Relaxed structures: In3GaTe4

One point defect at a time was put into In3GaTe4: Te vacancy (site 3 of 3); Te interstitial. The perfect cell has 32 atoms. Its lattice was held, and the atoms relaxed.

In3GaTe4 (Pmmm), relaxed in PBEsol (VASP):
{"group": "Pmmm", "cell": {"a": 4.309, "b": 6.083, "c": 8.592}, "sites": [["Ga", "1c", 0, 0, 0.5], ["In", "1a", 0, 0, 0], ["In", "2t", 0.5, 0.5, 0.2523], ["Te", "1e", 0, 0.5, 0], ["Te", "1g", 0, 0.5, 0.5], ["Te", "2s", 0.5, 0, 0.2578]]}

A neutral Te vacancy (site 3 of 3) in In3GaTe4 (Pmmm), 32-atom cell, relaxed in PBEsol (VASP):
31
Lattice="0 6.0831 8.5923 0 -6.0831 8.5923 8.6174 -6.0831 0" pbc="T T T"
In 0.051 -0.02 0.033
Te 6.503 -6.105 2.244
In 2.206 -3.043 2.16
In 6.476 -3.045 2.169
Te 2.216 -0.019 2.244
Te 0.031 -3.036 4.312
Te 4.343 -3.044 4.34
Ga 0.028 -0.104 4.315
Ga 4.329 -6.118 4.352
Te 6.512 -6.103 6.434
In 2.183 -3.045 6.436
In 6.566 -3.043 6.384
Te 2.18 0.089 6.415
In 6.464 -9.126 6.46
Te 4.378 -9.127 8.649
In 4.322 -6.104 8.593
Te 0.054 -3.044 8.607
Te 4.337 -3.043 8.607
In 0.051 0.014 8.625
In 4.322 0.018 8.592
Te 0.098 3.039 8.612
Te 6.505 -6.067 10.838
In 6.452 -3.045 10.773
Te 2.215 0.017 10.837
In 2.108 -3.043 10.859
Ga 4.33 -6.055 12.945
Ga 0.03 0.123 12.909
Te 4.328 -3.044 12.978
In 1.11 -3.05 13.98
Te 6.514 -6.066 15.025
Te 2.178 -0.096 15.005

A neutral Te interstitial in In3GaTe4 (Pmmm), 32-atom cell, relaxed in PBEsol (VASP):
33
Lattice="0 6.0831 8.5923 0 -6.0831 8.5923 8.6174 -6.0831 0" pbc="T T T"
In 6.411 -3.045 2.105
Te 0 -0.463 2.33
Te 4.288 -3.04 4.275
Ga 0 0.544 4.746
Te 6.469 -6.11 6.185
Te 2.148 -0.027 6.185
In 2.129 -3.065 6.378
In 6.433 -3.033 6.371
In 4.451 -6.07 8.374
In 4.166 0.014 8.374
Te 4.299 -3.029 8.482
In 0 0.013 8.54
Te 0 3.029 8.454
Te 0 -3.077 8.58
Te 6.514 -6.122 10.74
Te 2.794 -5.992 10.742
In 6.448 -3.098 10.681
In 2.206 -3.045 10.698
Te 2.103 -0.039 10.74
Te 5.823 0.091 10.742
In 2.169 2.985 10.681
Te 0 -2.94 12.815
Ga 0 0.068 12.759
Ga 4.454 -6.08 12.902
Te 4.33 -3.04 12.868
Ga 4.163 0.003 12.902
Te 0 2.836 12.904
Te 6.429 -6.113 14.915
Te 2.188 -0.03 14.915
In 6.489 -3.065 14.97
In 2.184 -3.033 14.963
In 0 0.085 16.71
Te 4.319 -3.029 17.075
